Cs3Mn2F7 (I4/mmm)

The starting structure is that of RbK2Mn2F7 (I4/mmm), with K replaced by Cs, and Rb replaced by Cs.

Method
VASP relaxed the atoms and the lattice in PBE+U, with PBE PAW potentials (F, Mn_pv, Cs_sv), a 520 eV cutoff, Gaussian smearing of 0.05 eV, U = 3.9 eV on Mn d and 4×4×4 k-points along the computed cell's own vectors. r2SCAN was run once at that geometry, with no U, from the same starting spins. The spins are collinear and spin–orbit coupling is left out, so no moment has an orbital part. An atom's moment is the part within a sphere round it, so the atoms' moments needn't add up to the cell's. In a test, such moments on V to Ni lay typically 0.2 to 0.4 μB from measured ordered moments. In a test, a search of spin orders like the one below ended with antiparallel spins for three in four known antiferromagnets, and with parallel ones for seven in eight ferromagnets.

Computing times, on virtual CPUs of a shared server
Method | k-points | Work | Runs | Total CPU time
PBE+U (VASP) | 4×4×4 | 1 cell of 24 atoms, relaxed | 8 | 6.2 h
r2SCAN (VASP) | 4×4×4 | 1 cell of 24 atoms, fixed geometry | 1 | 3 h
A total includes any relaxation, mostly from another method's geometry, and further runs for band edges, spin states, other properties or references, whose cells and meshes can differ.

The PBE+U formation energy is against the pure elements, each relaxed by the same method but with no U on Mn. It includes the fitted corrections of Wang et al. (2021) that the Materials Project uses: −0.462 eV for each F and −1.668 eV for each Mn. In a test on known compounds, such values lay typically 0.05 eV per atom from measured enthalpies, and over 0.18 in one case of ten. It doesn't show whether the crystal is stable against other compounds.

Results
Property | Method and value
Net spin moment of the 24-atom cell | PBE+U gives 0.00 μB, r2SCAN gives 0.00 μB
Formation energy | PBE+U gives −2.998 eV/atom
Volume | PBE+U gives 19.15 Å³ per atom

In PBE+U the state given has antiparallel spins that cancel, and a gap at the computed k-points. Its spins started with sizes of 5 μB on Mn. The cell was doubled to hold this order. The crystal was first relaxed from a start with parallel spins, and two other patterns of signs were then tried at that geometry. The lower lay 12 meV per atom of Mn below the first state, so it was relaxed in its turn and is the one given. The first had parallel spins, with a net moment of 20.00 μB for this cell. An order that wasn't tried may lie lower. The relaxation kept the symmetry of the atoms and their starting spins. Any distortions of under 0.02 Å were then averaged out.

Structure
The crystal is tetragonal (I4/mmm). Its 24-atom cell in fractional coordinates:
a, b, c = 6.226, 6.226, 12.258 Å; α, β, γ = 75.29°, 90°, 90°
F 0.75 0.8431 0.8137
F 0.25 0.8431 0.8137
F 0.5 0.3178 0.3644
F 0.5 0.6822 0.6356
F 0 0 0
F 0.75 0.1569 0.1863
F 0.25 0.1569 0.1863
F 0.25 0.3431 0.8137
F 0.75 0.3431 0.8137
F 0 0.8178 0.3644
F 0 0.1822 0.6356
F 0.5 0.5 0
F 0.25 0.6569 0.1863
F 0.75 0.6569 0.1863
Mn 0.5 0.5926 0.8149
Mn 0.5 0.4074 0.1851
Mn 0 0.0926 0.8149
Mn 0 0.9074 0.1851
Cs 0.5 0.1855 0.6289
Cs 0.5 0.8145 0.3711
Cs 0.5 0 0
Cs 0 0.6855 0.6289
Cs 0 0.3145 0.3711
Cs 0 0.5 0

Spin moments in μB, in the same order of atoms:
PBE+U: 0.00 0.00 −0.02 0.02 0.00 0.00 0.00 0.00 0.00 0.02 −0.02 0.00 0.00 0.00 4.66 −4.66 −4.66 4.66 0.00 0.00 0.00 0.00 0.00 0.00
r2SCAN: 0.00 0.00 −0.03 0.03 0.00 0.00 0.00 0.00 0.00 0.03 −0.03 0.00 0.00 0.00 4.61 −4.61 −4.61 4.61 0.00 0.00 0.00 0.00 0.00 0.00